Ta3Cr2Mo4 (P-3m1)

Ta3Cr2Mo4 was built from Ta3W2Mo4 (P-3m1) by replacing W by Cr.

Structure relaxed by r2SCAN in a DFT program. Relaxed separately: the hybrid HSE06, PBEsol and the machine-learned potential MACE-MPA-0.

Computing times, on virtual CPUs of a shared Intel Xeon server
Method | k-points | One run
r2SCAN | 9×9×4 | 84 s on 1 CPU
PBEsol | 9×9×4 | 47 s on 1 CPU
r2SCAN (second run) | 9×9×4 | 65 s on 1 CPU
HSE06 | 9×9×4 | 75 s on 8 CPUs
MACE-MPA-0 | n/a | under 1 s on 1 CPU
One run is the wall time to compute the 9-atom cell from scratch, at fixed geometry with those k-points, plus any analysis of its bands, orbitals and charges, which differs between methods.

The properties listed below are for a state with no moment on Cr. HSE06 tends to make a metal's bands too wide and its moments too large, so a GGA is often nearer to measurement. The density of states is a broadened average over interpolated bands, and can be 20% or more from the value at the Fermi level itself. A review of the runs doubts the formation energy from r2SCAN, r2SCAN (second run) and HSE06, as the reference from which the result counts may be unsound.

{"space_group": "P-3m1 (No. 164)", "abc_angstrom": [4.448, 4.448, 8.115], "angles": [90, 90, 120], "sites": [["Mo", "2c", 0, 0, 0.3308], ["Mo", "2d", 0.3333, 0.6667, 0.1088], ["Ta", "1a", 0, 0, 0], ["Ta", "2d", 0.3333, 0.6667, 0.4406], ["Cr", "2d", 0.6667, 0.3333, 0.2166]]}

Property | r2SCAN | HSE06 | PBEsol | MACE-MPA-0
Formation energy (eV/atom) | 0.071 | 0.266 | 0.003 | 0.005
Volume per atom (Å³) | 15.45 | 15.30 | 15.16 | 15.61
Bulk modulus (GPa) | n/a | n/a | n/a | 279
Density of states at E_F (states/eV per atom) | 0.56 | 0.47 | 0.58 | n/a

It has no band gap in r2SCAN, and the states at the Fermi level are mainly Mo d, Cr d and Ta d. It has none in HSE06 either. With 11×11×5 k-points in place of 9×9×4, r2SCAN gives a density of states at E_F of 0.51 states/eV per atom.

At 0 K, MACE-MPA-0 finds no imaginary vibration in a supercell of 36 atoms. In r2SCAN it is unstable against its elements.